Crystal record: Hf4ZnO2S (P-6m2)

This crystal was built from Hf4ZnN2S (P-6m2) by replacing N by O.

Our DFT code relaxed the cell in r2SCAN, with our DFT code's soft PAW datasets, plane waves to 500 eV, Gaussian smearing of 0.1 eV. That geometry also served for the hybrid HSE06 (our DFT code). A copy was also relaxed with PBEsol (our DFT code).

Computing times, on virtual CPUs of a shared AMD EPYC server
Method | k-points | One run
r2SCAN (our DFT code) | 13×13×3 | 63 s on 1 CPU
r2SCAN (GPAW) | 13×13×3 | not given
PBEsol (our DFT code) | 13×13×3 | 49 s on 1 CPU
MS-PBEl (VASP) | 13×13×3 | not given
r2SCAN+rVV10 (VASP) | 13×13×3 | not given
HSE06 (our DFT code) | 11×11×3 | 70 s on 8 CPUs
HISS (our DFT code) | 11×11×3 | 1.9 min on 8 CPUs
One run is the wall time to compute the 8-atom cell from scratch, at fixed geometry with those k-points, plus any analysis of its bands, orbitals and charges, which differs between methods.

A machine-learned potential finds that this structure, once disturbed, distorts and gains at least 69 meV per atom. The formation energy's elemental references include the S8 molecule. HSE06 tends to make a metal's bands too wide and its moments too large, so a GGA is often nearer to measurement. The density of states is a broadened average over interpolated bands, and can be 20% or more from the value at the Fermi level itself.

The crystal is hexagonal, P-6m2 (No. 187), with a = 3.127 Å, c = 13.973 Å. Its sites are O 2h (1/3, 2/3, 0.2640); S 1b (0, 0, 1/2); Zn 1e (2/3, 1/3, 0); Hf 2i (2/3, 1/3, 0.3692), 2g (0, 0, 0.1596).

Property | Method and value
Formation energy (eV/atom) | r2SCAN gives −1.502, PBEsol gives −1.485
Volume per atom (Å³) | r2SCAN gives 14.79, PBEsol gives 14.50
Bulk modulus (GPa) | PBEsol gives 166
Density of states at E_F (states/eV per atom) | r2SCAN gives 0.60, HSE06 gives 0.49, PBEsol gives 0.70
Shear modulus (GPa) | PBEsol gives 57
Debye temperature from elasticity (K) | PBEsol gives 299

It has no band gap in r2SCAN, and the states at the Fermi level are mainly Hf d. It has none in HSE06 or HISS either.

At 0 K, PBEsol finds no imaginary vibration at the zone centre, though the machine-learned potential MACE-MPA-0 finds it unstable, with imaginary vibration in a supercell of 32 atoms (down to 124i cm⁻¹).